Computed properties of CsRb3K2As2 (P3m1)

The starting structure is a calculated one from the Open Quantum Materials Database.

How was it computed?
The geometry is from r2SCAN (our DFT code, 500 eV cutoff) under symmetry constraints. Values from the hybrid HSE06 (our DFT code) and PBEsol (our DFT code) follow a separate relaxation.

Computing times, on virtual CPUs of a shared Intel Xeon server
Method | k-points | One run
r2SCAN (our DFT code) | 7×7×3 | 2.7 min on 1 CPU
PBEsol (our DFT code) | 7×7×3 | 71 s on 1 CPU
r2SCAN+D3(BJ) (GPAW) | 7×7×3 | not given
HISS (our DFT code) | 4×4×2 | 2.6 min on 2 CPUs
HSE06 (our DFT code) | 4×4×2 | 2.6 min on 2 CPUs
One run is the wall time to compute the 8-atom cell from scratch, at fixed geometry with those k-points, plus any analysis of its bands, orbitals and charges, which differs between methods. Semilocal runs correct the energies, forces and stresses of HISS (our DFT code) and HSE06 (our DFT code) for a coarse k-mesh, and a single run's time leaves them out.

The HSE06 k-mesh is coarse, which can put its gap about 0.05 eV off. The density of states is a broadened average over interpolated bands, and can be 20% or more from the value at the Fermi level itself.

Where are the atoms?
data_CsRb3K2As2
_symmetry_space_group_name_H-M 'P3m1'
_symmetry_Int_Tables_number 156
_cell_length_a 5.902
_cell_length_b 5.902
_cell_length_c 11.05
_cell_angle_alpha 90
_cell_angle_beta 90
_cell_angle_gamma 120
loop_
_atom_site_label
_atom_site_fract_x
_atom_site_fract_y
_atom_site_fract_z
K1 0.6667 0.3333 0.1722
K2 0.6667 0.3333 0.659
As1 0 0 0.662
As2 0.3333 0.6667 0.171
Rb1 0 0 0.3357
Rb2 0.3333 0.6667 0.4979
Rb3 0.3333 0.6667 0.8308
Cs1 0 0 0.0018

What does the calculation predict?
Property | r2SCAN | HSE06 | PBEsol
Band gap (eV) | 0.32 | 0.49 | 0.00
Formation energy (eV/atom) | −0.440 | −0.330 | −0.301
Volume per atom (Å³) | 41.67 | 42.22 | 40.36
Bulk modulus (GPa) | n/a | n/a | 13
Density of states at E_F (states/eV per atom) | n/a | n/a | 0.51
Shear modulus (GPa) | n/a | n/a | 6

In r2SCAN the valence edge is mainly As p. BEEF-vdW in the program VASP disagrees on the density of states at E_F, giving 0.85 states/eV per atom.

What is known of its stability?
At 0 K, r2SCAN finds no imaginary vibration at the zone centre.